Relaxed structures: Ca5B3O9F

Shear strain was applied to Ca5B3O9F between [100] and [010]. The strain is the decrease of the right angle between them, in hundredths of a radian. Only the atoms relaxed in the strained cells.

Ca5B3O9F (Cm), relaxed in r2SCAN (VASP):
{"group": "Cm", "cell": {"a": 8.145, "b": 16.078, "c": 3.541, "beta": 100.75}, "sites": [["B", "2a", 0.1451, 0.5, 0.3264], ["B", "4b", 0.0799, 0.1959, 0.9525], ["Ca", "2a", 0.4995, 0.5, 0.0031], ["Ca", "4b", 0.2641, 0.3216, 0.3666], ["Ca", "4b", 0.3873, 0.1176, 0.7085], ["F", "2a", 0.2041, 0, 0.6089], ["O", "2a", 0.3168, 0.5, 0.416], ["O", "4b", 0.058, 0.4258, 0.2805], ["O", "4b", 0.0673, 0.2716, 0.7649], ["O", "4b", 0.2352, 0.1728, 0.1542], ["O", "4b", 0.4425, 0.3548, 0.9425]]}

Ca5B3O9F (Cm), relaxed in PBEsol (VASP):
{"group": "Cm", "cell": {"a": 8.109, "b": 16.02, "c": 3.52, "beta": 100.6}, "sites": [["B", "2a", 0.1448, 0.5, 0.3264], ["B", "4b", 0.0801, 0.1963, 0.9529], ["Ca", "2a", 0.4988, 0.5, 0.0014], ["Ca", "4b", 0.2637, 0.3219, 0.3654], ["Ca", "4b", 0.3871, 0.1178, 0.7094], ["F", "2a", 0.2039, 0, 0.6088], ["O", "2a", 0.3178, 0.5, 0.4163], ["O", "4b", 0.0574, 0.4253, 0.2804], ["O", "4b", 0.0679, 0.2727, 0.7649], ["O", "4b", 0.2363, 0.1733, 0.157], ["O", "4b", 0.4419, 0.3549, 0.9405]]}

Ca5B3O9F (Cm), +2.25% shear strain between [100] and [010], relaxed in r2SCAN (VASP):
18
Lattice="-4.163 -8.0848 0.0057 -3.982 7.9932 0.0054 0.6554 0.0073 -3.4799" pbc="T T T"
Ca -3.33 7.973 -3.463
O -5.719 -2.815 -2.951
O -5.635 2.732 -2.92
O -3.144 -1.212 -2.502
O -3.111 1.173 -2.495
B -2.448 -0.027 -2.34
Ca -1.546 -2.897 -2.206
Ca -1.467 2.839 -2.197
O -1.108 -0.029 -2.03
F -6.226 -0.049 -1.352
Ca -4.827 -1.936 -1.017
Ca -4.771 1.843 -0.998
O -3.431 -3.721 -0.827
O -3.309 3.625 -0.798
O -4.541 -5.765 -0.188
B -3.443 -4.93 -0.157
B -3.34 4.853 -0.165
O -4.468 5.643 -0.199

Ca5B3O9F (Cm), +2.25% shear strain between [100] and [010], relaxed in PBEsol (VASP):
18
Lattice="-4.1446 -8.0556 -0.0002 -3.9644 7.9644 -0.0002 0.6476 0.0073 -3.4599" pbc="T T T"
Ca -3.326 7.949 -3.454
O -5.687 -2.818 -2.935
O -5.609 2.726 -2.902
O -3.133 -1.218 -2.494
O -3.109 1.175 -2.487
B -2.442 -0.027 -2.331
Ca -1.541 -2.885 -2.198
Ca -1.47 2.821 -2.191
O -1.098 -0.021 -2.018
F -6.202 -0.053 -1.354
Ca -4.807 -1.935 -1.016
Ca -4.756 1.838 -0.996
O -3.407 -3.69 -0.827
O -3.298 3.597 -0.801
O -4.529 -5.742 -0.201
B -3.428 -4.904 -0.159
B -3.323 4.83 -0.167
O -4.449 5.63 -0.209

Ca5B3O9F (Cm), +4.5% shear strain between [100] and [010], relaxed in r2SCAN (VASP):
18
Lattice="-4.2535 -8.1305 0.0058 -3.8915 7.9474 0.0053 0.6554 0.0146 -3.4799" pbc="T T T"
Ca -3.23 7.884 -3.459
O -5.784 -2.807 -2.975
O -5.586 2.698 -2.913
O -3.168 -1.225 -2.511
O -3.076 1.158 -2.488
B -2.441 -0.055 -2.339
Ca -1.604 -2.92 -2.218
Ca -1.41 2.812 -2.181
O -1.102 -0.081 -2.027
F -6.222 -0.085 -1.351
Ca -4.861 -1.971 -1.031
Ca -4.731 1.802 -0.99
O -3.521 -3.784 -0.85
O -3.22 3.576 -0.768
O -4.571 -5.848 -0.171
B -3.498 -4.979 -0.153
B -3.295 4.819 -0.169
O -4.455 5.559 -0.214

Ca5B3O9F (Cm), +4.5% shear strain between [100] and [010], relaxed in PBEsol (VASP):
18
Lattice="-4.2347 -8.1012 -0.0002 -3.8743 7.9188 -0.0002 0.6476 0.0146 -3.4599" pbc="T T T"
Ca -3.229 7.876 -3.451
O -5.738 -2.835 -2.959
O -5.569 2.679 -2.891
O -3.146 -1.236 -2.5
O -3.087 1.155 -2.482
B -2.436 -0.054 -2.33
Ca -1.586 -2.915 -2.204
Ca -1.426 2.789 -2.18
O -1.093 -0.052 -2.015
F -6.2 -0.099 -1.353
Ca -4.834 -1.977 -1.031
Ca -4.724 1.792 -0.988
O -3.477 -3.747 -0.844
O -3.23 3.552 -0.78
O -4.568 -5.809 -0.189
B -3.483 -4.949 -0.156
B -3.276 4.796 -0.172
O -4.424 5.563 -0.216

Ca5B3O9F (Cm), +6.75% shear strain between [100] and [010], relaxed in r2SCAN (VASP):
18
Lattice="-4.3441 -8.1763 0.0059 -3.801 7.9016 0.0052 0.6554 0.0219 -3.4799" pbc="T T T"
Ca -3.084 7.716 -3.452
O -5.941 -2.559 -3.086
O -5.529 2.705 -2.901
O -3.2 -1.227 -2.578
O -3.037 1.144 -2.448
Ca -1.715 -2.932 -2.27
B -2.431 -0.088 -2.35
Ca -1.297 2.684 -2.097
O -1.095 -0.159 -2.033
F -6.188 -0.056 -1.352
Ca -4.911 -1.973 -1.103
Ca -4.668 1.81 -0.956
O -3.718 -3.898 -0.875
O -2.991 3.54 -0.638
O -4.506 5.369 -0.271
B -3.248 4.812 -0.178
O -4.559 -6.014 -0.093
B -3.566 -5.06 -0.127

Ca5B3O9F (Cm), +6.75% shear strain between [100] and [010], relaxed in PBEsol (VASP):
18
Lattice="-4.3248 -8.1468 -0.0002 -3.7842 7.8732 -0.0002 0.6476 0.0219 -3.4599" pbc="T T T"
Ca -3.072 7.684 -3.441
O -5.918 -2.526 -3.087
O -5.505 2.702 -2.88
O -3.183 -1.234 -2.58
O -3.042 1.143 -2.432
Ca -1.711 -2.922 -2.27
B -2.425 -0.089 -2.342
Ca -1.297 2.646 -2.079
O -1.083 -0.143 -2.022
F -6.158 -0.054 -1.353
Ca -4.89 -1.967 -1.114
O -3.707 -3.876 -0.878
Ca -4.653 1.811 -0.949
O -2.967 3.513 -0.623
O -4.495 5.348 -0.288
B -3.231 4.795 -0.182
O -4.545 -6.001 -0.094
B -3.554 -5.039 -0.127
